Relaxed structures: In5Ga2AsSb6

The amount of Sn in In5Ga2AsSb6 was varied, by putting it in place of one Sb atom (site 4 of 6) in cells of 56, 28 and 14 atoms. In each cell the atoms and the lattice relaxed.

In5Ga2AsSb6 (Cm), relaxed in PBEsol (our DFT code):
{"group": "Cm", "cell": {"a": 19.478, "b": 4.488, "c": 10.973, "beta": 111.78}, "sites": [["As", "2a", 0.3502, 0.5, 0.8296], ["Ga", "2a", 0.2129, 0.5, 0.1323], ["Ga", "2a", 0.292, 0, 0.859], ["In", "2a", 0.0808, 0.5, 0.7198], ["In", "2a", 0.1438, 0, 0.4164], ["In", "2a", 0.3568, 0.5, 0.5921], ["In", "2a", 0.4207, 0, 0.2892], ["In", "2a", 0.4911, 0.5, 0.991], ["Sb", "2a", 0.0725, 0.5, 0.9689], ["Sb", "2a", 0.1558, 0, 0.6799], ["Sb", "2a", 0.2191, 0.5, 0.3785], ["Sb", "2a", 0.2779, 0, 0.0927], ["Sb", "2a", 0.4314, 0, 0.5513], ["Sb", "2a", 0.4949, 0.5, 0.2492]]}

In5Ga2AsSb6 (Cm), relaxed in vdW-DF3-opt1 (Quantum ESPRESSO):
{"group": "Cm", "cell": {"a": 19.492, "b": 4.492, "c": 10.982, "beta": 111.76}, "sites": [["As", "2a", 0.3503, 0.5, 0.8296], ["Ga", "2a", 0.2128, 0.5, 0.1322], ["Ga", "2a", 0.2921, 0, 0.859], ["In", "2a", 0.0809, 0.5, 0.7198], ["In", "2a", 0.1438, 0, 0.4161], ["In", "2a", 0.3568, 0.5, 0.5923], ["In", "2a", 0.4207, 0, 0.2895], ["In", "2a", 0.491, 0.5, 0.991], ["Sb", "2a", 0.0724, 0.5, 0.9688], ["Sb", "2a", 0.1558, 0, 0.6798], ["Sb", "2a", 0.2191, 0.5, 0.3785], ["Sb", "2a", 0.278, 0, 0.0927], ["Sb", "2a", 0.4314, 0, 0.5516], ["Sb", "2a", 0.4949, 0.5, 0.2493]]}

In5Ga2AsSb6 (Cm), relaxed in HSE06 (our DFT code):
{"group": "Cm", "cell": {"a": 19.537, "b": 4.508, "c": 10.997, "beta": 111.84}, "sites": [["As", "2a", 0.3505, 0.5, 0.8293], ["Ga", "2a", 0.2128, 0.5, 0.1327], ["Ga", "2a", 0.2909, 0, 0.859], ["In", "2a", 0.0805, 0.5, 0.7195], ["In", "2a", 0.1442, 0, 0.4165], ["In", "2a", 0.3572, 0.5, 0.5913], ["In", "2a", 0.4218, 0, 0.2892], ["In", "2a", 0.4917, 0.5, 0.9916], ["Sb", "2a", 0.0723, 0.5, 0.9686], ["Sb", "2a", 0.1548, 0, 0.6796], ["Sb", "2a", 0.2187, 0.5, 0.3789], ["Sb", "2a", 0.2782, 0, 0.0939], ["Sb", "2a", 0.4311, 0, 0.5507], ["Sb", "2a", 0.4952, 0.5, 0.2495]]}

Sn substituting for Sb (site 4 of 6) in In5Ga2AsSb6 (Cm), 4.17% Sn, relaxed in r2SCAN (our DFT code):
56
Lattice="9.8361 -6.745 0.0019 -4.1407 4.495 10.2168 -9.837 -11.2428 0.0012" pbc="T T T"
Sb -4.754 -11.245 0.949
Sb 5.088 -8.987 0.954
Sb -4.744 -6.744 0.952
Sb 5.093 -4.501 0.957
Ga -6.201 -13.497 1.344
Ga 3.64 -11.237 1.347
Ga 3.611 -6.744 1.311
Ga -6.194 -8.99 1.351
Sb -1.129 -9.011 2.537
Sb -1.125 -4.486 2.547
Sb -1.119 -13.486 2.554
Sb -1.129 -0.001 2.554
In -2.766 -11.246 2.963
In -2.739 -6.748 2.958
In 7.085 -4.488 2.963
In -2.761 -2.251 2.966
Sb 2.744 -11.235 3.865
Sb -7.09 -8.99 3.863
Sb 2.761 -6.752 3.855
Sb 2.738 -2.253 3.862
In 1.101 -8.984 4.248
In 1.116 -4.516 4.244
In -8.725 -11.239 4.253
In -8.725 -6.739 4.262
Sb -3.639 -11.252 5.64
Sb -3.627 -6.742 5.635
Sb 6.198 -4.509 5.638
Sb -3.62 -2.245 5.65
In -5.263 -8.99 6.048
In 4.558 -6.758 6.065
In -5.266 -4.49 6.053
In 4.561 -2.258 6.052
Sb 0.243 -8.993 6.947
Sb -9.6 -6.758 6.95
Sb 0.244 -4.487 6.937
Sb 0.25 -0.007 6.942
In -1.393 -11.244 7.35
In -11.236 -9.009 7.362
In -1.389 -6.737 7.36
In -1.39 -2.246 7.403
As -6.377 -8.993 8.477
As -6.391 -4.514 8.478
As 3.449 -2.253 8.482
As -6.393 0.004 8.491
Ga -7.655 -11.236 8.777
Ga -7.66 -6.748 8.77
Ga 2.175 -4.505 8.772
Ga -7.654 -2.254 8.77
Sb -2.579 -11.242 9.902
Sb -2.589 -6.74 9.905
Sn -2.591 -2.25 9.906
Sb -2.597 2.243 9.908
In -4.276 -8.99 10.129
In -4.27 -4.452 10.107
In 5.555 -2.245 10.13
In -4.266 -0.049 10.112

Sn substituting for Sb (site 4 of 6) in In5Ga2AsSb6 (Cm), 4.17% Sn, relaxed in PBEsol (our DFT code):
56
Lattice="9.784 -6.7109 0.0017 -4.1183 4.4732 10.1726 -9.7836 -11.1841 -0.0006" pbc="T T T"
Sb -4.728 -11.186 0.94
Sb 5.061 -8.941 0.947
Sb -4.718 -6.708 0.944
Sb 5.067 -4.477 0.95
Ga -6.164 -13.426 1.335
Ga 3.624 -11.18 1.339
Ga -6.158 -8.942 1.342
Ga 3.598 -6.708 1.306
Sb -1.114 -13.413 2.54
Sb -1.125 -8.964 2.522
Sb -1.121 -4.461 2.534
Sb -1.127 -0.001 2.541
In -2.728 -6.712 2.946
In -2.758 -11.187 2.952
In 7.044 -4.463 2.953
In -2.753 -2.238 2.956
Sb 2.734 -11.176 3.849
Sb -7.048 -8.943 3.846
Sb 2.754 -6.72 3.838
Sb 2.726 -2.242 3.846
In -8.679 -11.179 4.23
In 1.094 -8.937 4.227
In -8.678 -6.703 4.241
In 1.111 -4.495 4.222
Sb -3.618 -11.193 5.617
Sb -3.606 -6.705 5.612
Sb 6.165 -4.486 5.616
Sb -3.597 -2.232 5.629
In -5.235 -8.943 6.02
In 4.533 -6.724 6.043
In -5.238 -4.464 6.027
In 4.535 -2.247 6.027
Sb 0.245 -8.946 6.913
Sb -9.548 -6.723 6.916
Sb 0.245 -4.463 6.902
Sb 0.25 -0.007 6.908
In -1.382 -11.185 7.319
In -11.174 -8.962 7.332
In -1.379 -6.701 7.33
In -1.38 -2.235 7.375
As -6.343 -8.947 8.437
As -6.356 -4.49 8.44
As 3.429 -2.241 8.445
As -6.358 0.005 8.456
Ga -7.606 -11.178 8.735
Ga -7.61 -6.714 8.729
Ga 2.171 -4.48 8.732
Ga -7.604 -2.242 8.73
Sb -2.567 -11.182 9.857
Sb -2.579 -6.702 9.862
Sn -2.58 -2.238 9.866
Sb -2.588 2.233 9.866
In -4.254 -8.943 10.081
In -4.248 -4.43 10.061
In 5.524 -2.231 10.084
In -4.244 -0.045 10.07

Sn substituting for Sb (site 4 of 6) in In5Ga2AsSb6 (Cm), 8.33% Sn, relaxed in r2SCAN (our DFT code):
28
Lattice="-0.0018 -8.9004 -0.004 9.885 -2.2232 -0.001 -4.1614 4.4539 10.2613" pbc="T T T"
Sb 5.12 -8.904 0.944
Sb 5.135 -4.445 0.96
Ga 3.663 -6.672 1.348
Ga 3.64 -2.227 1.342
Sb 8.776 -6.688 2.563
Sb 8.76 -2.208 2.554
In 7.088 -8.89 2.972
In 7.127 -4.455 2.978
Sb 2.764 -6.676 3.869
Sb 2.799 -2.22 3.877
In 1.125 -4.432 4.272
In 1.113 -0.013 4.267
Sb 6.238 -4.445 5.655
Sb 6.254 0.002 5.657
In 4.579 -6.679 6.068
In 4.58 -2.212 6.089
Sb 0.242 -4.45 6.951
Sb 0.249 0.008 6.956
In -1.415 -2.22 7.392
In -1.419 2.229 7.427
As 3.459 -6.664 8.498
As 3.465 -2.23 8.514
Ga 2.162 -4.443 8.795
Ga 2.172 0.001 8.803
Sb -2.6 -2.221 9.946
Sn -2.552 2.229 9.946
In 5.557 -2.164 10.172
In 5.554 2.176 10.165

Sn substituting for Sb (site 4 of 6) in In5Ga2AsSb6 (Cm), 8.33% Sn, relaxed in PBEsol (our DFT code):
28
Lattice="-0.0018 -8.8636 0.0004 9.8474 -2.214 -0.0046 -4.1505 4.4306 10.2017" pbc="T T T"
Sb 5.099 -8.866 0.935
Sb 5.118 -4.428 0.95
Ga 3.651 -6.642 1.341
Ga 3.637 -2.22 1.33
Sb 8.739 -6.666 2.546
Sb 8.721 -2.198 2.533
In 7.051 -8.855 2.961
In 7.098 -4.439 2.961
Sb 2.751 -6.649 3.851
Sb 2.789 -2.209 3.852
In 1.12 -4.412 4.247
In 1.104 -0.013 4.238
Sb 6.209 -4.433 5.624
Sb 6.223 -0.005 5.63
In 4.555 -6.656 6.038
In 4.557 -2.212 6.057
Sb 0.237 -4.433 6.913
Sb 0.246 0.005 6.916
In -1.412 -2.212 7.353
In -1.411 2.217 7.382
As 3.436 -6.641 8.452
As 3.444 -2.227 8.466
Ga 2.161 -4.429 8.744
Ga 2.174 -0.005 8.75
Sb -2.599 -2.216 9.893
Sn -2.554 2.215 9.892
In 5.531 -2.163 10.109
In 5.527 2.166 10.096

Sn substituting for Sb (site 4 of 6) in In5Ga2AsSb6 (Cm), 16.7% Sn, relaxed in r2SCAN (our DFT code) (doubtful: the k-mesh, or the interpolation on it, may be too coarse):
14
Lattice="0 -4.4325 0 -9.9193 2.2163 -0.0003 4.1763 0 -10.2667" pbc="T T T"
Sb -0.586 -2.216 -9.301
Ga -2.077 0 -8.937
Sb 3.061 0 -7.712
In 1.398 -2.216 -7.28
Sb -2.937 0 -6.391
In -4.625 -2.216 -6.003
Sb 0.532 -2.216 -4.599
In -1.16 0 -4.171
Sb -5.501 -2.216 -3.317
In -7.167 0 -2.835
As -2.28 0 -1.745
Ga -3.581 -2.216 -1.465
Sn -8.326 0 -0.299
In -0.165 0 -0.114

Sn substituting for Sb (site 4 of 6) in In5Ga2AsSb6 (Cm), 16.7% Sn, relaxed in PBEsol (our DFT code) (doubtful: the k-mesh, or the interpolation on it, may be too coarse):
14
Lattice="0 -4.411 0 -9.8669 2.2055 -0.0018 4.1527 0 -10.2116" pbc="T T T"
Sb -0.582 -2.206 -9.253
Ga -2.063 0 -8.893
Sb 3.046 0 -7.674
In 1.389 -2.206 -7.24
Sb -2.917 0 -6.357
In -4.599 -2.206 -5.975
Sb 0.531 -2.206 -4.569
In -1.155 0 -4.146
Sb -5.474 -2.206 -3.302
In -7.128 0 -2.816
As -2.275 0 -1.736
Ga -3.558 -2.206 -1.459
Sn -8.293 0 -0.292
In -0.169 0 -0.121

Sn substituting for Sb (site 4 of 6) in In5Ga2AsSb6 (Cm), 16.7% Sn, relaxed in vdW-DF3-opt1 (Quantum ESPRESSO) (doubtful: the k-mesh, or the interpolation on it, may be too coarse):
14
Lattice="0 -4.4164 0 -9.87 2.2082 -0.0023 4.1535 0 -10.2216" pbc="T T T"
Sb -0.586 -2.208 -9.264
Ga -2.071 0 -8.906
Sb 3.044 0 -7.682
In 1.386 -2.208 -7.247
Sb -2.918 0 -6.364
In -4.601 -2.208 -5.982
Sb 0.533 -2.208 -4.572
In -1.154 0 -4.15
Sb -5.475 -2.208 -3.306
In -7.128 0 -2.815
As -2.27 0 -1.737
Ga -3.556 -2.208 -1.46
Sn -8.299 0 -0.295
In -0.165 0 -0.12

Sn substituting for Sb (site 4 of 6) in In5Ga2AsSb6 (Cm), 16.7% Sn, relaxed in HSE06 (our DFT code) (doubtful: the k-mesh, or the interpolation on it, may be too coarse):
14
Lattice="0 -4.4372 0 -9.9323 2.2186 -0.0274 4.1537 0 -10.2213" pbc="T T T"
Sb -0.606 -2.219 -9.251
Ga -2.101 0 -8.911
Sb 3.055 0 -7.668
In 1.401 -2.219 -7.261
Sb -2.974 0 -6.36
In -4.644 -2.219 -5.996
Sb 0.517 -2.219 -4.583
In -1.159 0 -4.176
Sb -5.534 -2.219 -3.308
In -7.19 0 -2.868
As -2.288 0 -1.752
Ga -3.597 -2.219 -1.47
Sn -8.337 0 -0.314
In -0.176 0 -0.127
